Computed properties of Ta3Pb3SeS5 (P31m)

This crystal was built from TaPbSe2 (P-6m2) by replacing 83.3% of the Se by S in an ordered pattern.

Structure relaxed by LDA in the program VASP. Relaxed separately: the machine-learned potential PET-OMat-S.

Computing times, on virtual CPUs of a shared server
Method | k-points | One run
LDA (VASP) | 7×7×4 | 5 min on 1 CPU
PET-OMat-S | n/a | under 1 s on 1 CPU
One run is the wall time to compute the 12-atom cell from scratch, at fixed geometry with those k-points, plus any analysis of its bands, orbitals and charges, which differs between methods.

The density of states is a broadened average over interpolated bands, and can be 20% or more from the value at the Fermi level itself. The orbitals' densities at the program's own Fermi level add up to more than the LDA density of states. Two such values in three are over 10% too low, and some by half. The formation energy's elemental references include the S8 molecule.

{"space_group": "P31m (No. 157)", "abc_angstrom": [5.744, 5.744, 8.915], "angles": [90, 90, 120], "sites": [["S", "2b", 0.3333, 0.6667, 0.3225], ["S", "1a", 0, 0, 0.3306], ["S", "2b", 0.3333, 0.6667, 0.6697], ["Se", "1a", 0, 0, 0.6846], ["Ta", "3c", 0, 0.3386, 0.4968], ["Pb", "2b", 0.3333, 0.6667, 0.9975], ["Pb", "1a", 0, 0, 0.0151]]}

At 0 K, PET-OMat-S finds no imaginary vibration in a supercell of 48 atoms.

Formation energy (eV/atom): LDA gives −0.978, PET-OMat-S gives −0.833
Volume per atom (Å³): LDA gives 21.23, PET-OMat-S gives 22.72
Bulk modulus (GPa): PET-OMat-S gives 62
Density of states within 0.4 eV of E_F (states/eV per atom): LDA gives 0.30

It has no band gap in LDA, and the states at the Fermi level are mainly Ta d.